Relaxed structures: TiAu2

In TiAu2, one Au atom in 18 was replaced by Zn or Pt. All runs used one cell of 27 atoms, in which the atoms and the lattice relaxed.

TiAu2 (I4/mmm), spin-polarized, relaxed in r2SCAN:
{"group": "I4/mmm", "cell": {"a": 3.434, "c": 8.584}, "sites": [["Au", "4e", 0, 0, 0.3356], ["Ti", "2a", 0, 0, 0]]}

TiAu2 (I4/mmm), spin-polarized, relaxed in r2SCAN+D3(BJ)-ATM:
{"group": "I4/mmm", "cell": {"a": 3.423, "c": 8.568}, "sites": [["Au", "4e", 0, 0, 0.3356], ["Ti", "2a", 0, 0, 0]]}

Zn substituting for Au in TiAu2 (I4/mmm), 1 in 18, spin-polarized, relaxed in r2SCAN:
{"group": "I4mm", "cell": {"a": 10.287, "c": 8.572}, "sites": [["Au", "2a", 0, 0, 0.985], ["Au", "8c", 0.1598, 0.1598, 0.5006], ["Au", "8c", 0.1678, 0.1678, 0.1663], ["Au", "8d", 0, 0.3318, 0.6713], ["Au", "8d", 0, 0.3355, 0.9996], ["Ti", "2a", 0, 0, 0.3207], ["Ti", "8c", 0.1696, 0.1696, 0.8359], ["Ti", "8d", 0, 0.3326, 0.3338], ["Zn", "2a", 0, 0, 0.6643]]}

Zn substituting for Au in TiAu2 (I4/mmm), 1 in 18, spin-polarized, relaxed in PBEsol:
{"group": "I4mm", "cell": {"a": 10.224, "c": 8.461}, "sites": [["Au", "2a", 0, 0, 0.9869], ["Au", "8c", 0.1604, 0.1604, 0.5007], ["Au", "8c", 0.1679, 0.1679, 0.1661], ["Au", "8d", 0, 0.3318, 0.6706], ["Au", "8d", 0, 0.3354, 0.9999], ["Ti", "2a", 0, 0, 0.3211], ["Ti", "8c", 0.169, 0.169, 0.8355], ["Ti", "8d", 0, 0.3327, 0.3339], ["Zn", "2a", 0, 0, 0.665]]}

Zn substituting for Au in TiAu2 (I4/mmm), 1 in 18, spin-polarized, relaxed in r2SCAN+D3(BJ)-ATM:
{"group": "I4mm", "cell": {"a": 10.253, "c": 8.557}, "sites": [["Au", "2a", 0, 0, 0.9853], ["Au", "8c", 0.1598, 0.1598, 0.5006], ["Au", "8c", 0.1679, 0.1679, 0.1663], ["Au", "8d", 0, 0.3318, 0.6713], ["Au", "8d", 0, 0.3355, 0.9995], ["Ti", "2a", 0, 0, 0.3208], ["Ti", "8c", 0.1695, 0.1695, 0.8358], ["Ti", "8d", 0, 0.3326, 0.3338], ["Zn", "2a", 0, 0, 0.6647]]}

Pt substituting for Au in TiAu2 (I4/mmm), 1 in 18, spin-polarized, relaxed in r2SCAN:
{"group": "I4mm", "cell": {"a": 10.296, "c": 8.541}, "sites": [["Au", "2a", 0, 0, 0.005], ["Au", "8c", 0.1664, 0.1664, 0.4981], ["Au", "8c", 0.168, 0.168, 0.1707], ["Au", "8d", 0, 0.3292, 0.9959], ["Au", "8d", 0, 0.3342, 0.6661], ["Pt", "2a", 0, 0, 0.6802], ["Ti", "2a", 0, 0, 0.3399], ["Ti", "8c", 0.1635, 0.1635, 0.8302], ["Ti", "8d", 0, 0.3344, 0.3326]]}

Pt substituting for Au in TiAu2 (I4/mmm), 1 in 18, spin-polarized, relaxed in PBEsol:
{"group": "I4mm", "cell": {"a": 10.232, "c": 8.44}, "sites": [["Au", "2a", 0, 0, 0.0047], ["Au", "8c", 0.166, 0.166, 0.499], ["Au", "8c", 0.1676, 0.1676, 0.1696], ["Au", "8d", 0, 0.3313, 0.9963], ["Au", "8d", 0, 0.3355, 0.6664], ["Pt", "2a", 0, 0, 0.6779], ["Ti", "2a", 0, 0, 0.3396], ["Ti", "8c", 0.163, 0.163, 0.8306], ["Ti", "8d", 0, 0.3328, 0.3326]]}

Pt substituting for Au in TiAu2 (I4/mmm), 1 in 18, spin-polarized, relaxed in r2SCAN+D3(BJ)-ATM:
{"group": "I4mm", "cell": {"a": 10.262, "c": 8.528}, "sites": [["Au", "2a", 0, 0, 0.0046], ["Au", "8c", 0.1664, 0.1664, 0.4981], ["Au", "8c", 0.1679, 0.1679, 0.1707], ["Au", "8d", 0, 0.3294, 0.996], ["Au", "8d", 0, 0.3342, 0.6662], ["Pt", "2a", 0, 0, 0.6799], ["Ti", "2a", 0, 0, 0.3397], ["Ti", "8c", 0.1636, 0.1636, 0.8303], ["Ti", "8d", 0, 0.3344, 0.3327]]}
